Relaxed structures: Li4ZnN2

In Li4ZnN2, every Zn atom was replaced by Cd or Hg. Each began in the structure of Li4ZnN2, and the atoms and the lattice relaxed within its symmetry.

Li4ZnN2 (R-3m), relaxed in PBEsol+U (VASP):
{"group": "R-3m", "cell": {"a": 3.6, "c": 18.759}, "sites": [["Li", "6c", 0, 0, 0.2022], ["Li", "6c", 0, 0, 0.4175], ["N", "6c", 0, 0, 0.0948], ["Zn", "3a", 0, 0, 0]]}

Li4ZnN2 (R-3m), relaxed in vdW-DF2 (VASP):
{"group": "R-3m", "cell": {"a": 3.654, "c": 19.548}, "sites": [["Li", "6c", 0, 0, 0.2008], ["Li", "6c", 0, 0, 0.4188], ["N", "6c", 0, 0, 0.0967], ["Zn", "3a", 0, 0, 0]]}

Li4ZnN2 (R-3m), relaxed in LDA (SIESTA):
{"group": "R-3m", "cell": {"a": 3.568, "c": 18.846}, "sites": [["Li", "6c", 0, 0, 0.2025], ["Li", "6c", 0, 0, 0.4192], ["N", "6c", 0, 0, 0.0967], ["Zn", "3a", 0, 0, 0]]}

Li4CdN2 (R-3m), relaxed in PBEsol+U (VASP):
{"group": "R-3m", "cell": {"a": 3.598, "c": 20.423}, "sites": [["Cd", "3a", 0, 0, 0], ["Li", "6c", 0, 0, 0.1998], ["Li", "6c", 0, 0, 0.425], ["N", "6c", 0, 0, 0.1012]]}

Li4HgN2 (R-3m), relaxed in PBEsol+U (VASP):
{"group": "R-3m", "cell": {"a": 3.603, "c": 20.45}, "sites": [["Hg", "3a", 0, 0, 0], ["Li", "6c", 0, 0, 0.1992], ["Li", "6c", 0, 0, 0.4234], ["N", "6c", 0, 0, 0.1015]]}

Li4HgN2 (R-3m), relaxed in vdW-DF2 (VASP):
{"group": "R-3m", "cell": {"a": 3.651, "c": 21.282}, "sites": [["Hg", "3a", 0, 0, 0], ["Li", "6c", 0, 0, 0.1988], ["Li", "6c", 0, 0, 0.4243], ["N", "6c", 0, 0, 0.1028]]}

Li4HgN2 (R-3m), relaxed in LDA (SIESTA):
{"group": "R-3m", "cell": {"a": 3.553, "c": 20.198}, "sites": [["Hg", "3a", 0, 0, 0], ["Li", "6c", 0, 0, 0.2001], ["Li", "6c", 0, 0, 0.4236], ["N", "6c", 0, 0, 0.1017]]}
